Crystal record: Mn10Ge3Si3 (P-62m)

The starting structure is Materials Project mp-1222206.

Method
VASP relaxed the atoms and the lattice in PBE, with PBE PAW potentials (Si, Mn_pv, Ge_d), a 520 eV cutoff, Gaussian smearing of 0.1 eV and 5×5×6 k-points along the computed cell's own vectors. The spins are collinear and spin–orbit coupling is left out, so no moment has an orbital part. An atom's moment is the part within a sphere round it, so the atoms' moments needn't add up to the cell's. In a test, such moments on V to Ni lay typically 0.2 to 0.4 μB from measured ordered moments. In a test, a search of spin orders like the one below ended with antiparallel spins for three in four known antiferromagnets, and with parallel ones for seven in eight ferromagnets.

Computing times, on virtual CPUs of a shared server
Method | k-points | Work | Runs | Total CPU time
PBE (VASP) | 5×5×6 | 1 cell of 16 atoms, relaxed | 4 | 2.3 h
A total includes any relaxation, mostly from another method's geometry, and further runs for band edges, spin states, other properties or references, whose cells and meshes can differ.

The PBE formation energy is against the pure elements, each relaxed by the same method, and has no fitted corrections. In a test on known compounds, such values lay typically 0.05 eV per atom from measured enthalpies, and over 0.18 in one case of ten. It doesn't show whether the crystal is stable against other compounds.

Structure
The crystal is hexagonal (P-62m). Its 16-atom cell in JSON:
{"lattice_angstrom": [[7.0179, 0.0, 0.0], [-3.509, 6.0777, 0.0], [0.0, 0.0, 4.8853]], "species": ["Si", "Si", "Si", "Mn", "Mn", "Mn", "Mn", "Mn", "Mn", "Mn", "Mn", "Mn", "Mn", "Ge", "Ge", "Ge"], "fractional": [[0.0, 0.6062, 0.5], [0.3938, 0.3938, 0.5], [0.6062, 0.0, 0.5], [0.0, 0.7562, 0.0], [0.2438, 0.2438, 0.0], [0.7562, 0.0, 0.0], [0.0, 0.2458, 0.5], [0.7542, 0.7542, 0.5], [0.2458, 0.0, 0.5], [0.3333, 0.6667, 0.2559], [0.6667, 0.3333, 0.2559], [0.6667, 0.3333, 0.7441], [0.3333, 0.6667, 0.7441], [0.0, 0.3977, 0.0], [0.6023, 0.6023, 0.0], [0.3977, 0.0, 0.0]]}

Spin moments in μB, in the same order of atoms:
PBE: −0.12 −0.12 −0.12 2.97 2.97 2.97 2.95 2.95 2.95 1.98 1.98 1.98 1.98 −0.14 −0.14 −0.14

Results
Net spin moment of the 16-atom cell: PBE gives 24.93 μB
Formation energy: PBE gives −0.194 eV/atom
Volume: PBE gives 13.02 Å³ per atom

In PBE the state given has parallel spins, and no gap or one of under 0.1 eV. Its spins started with sizes of 4 μB on Mn. The crystal was first relaxed from a start with parallel spins, and two other patterns of signs were then tried at that geometry. The first state is the one given. The nearest other had antiparallel spins that don't cancel, with a net moment of 18.39 μB for this cell, and lay 20 meV per atom of Mn above it. An order that wasn't tried may lie lower. The relaxation kept the symmetry of the atoms and their starting spins. Any distortions of under 0.02 Å were then averaged out.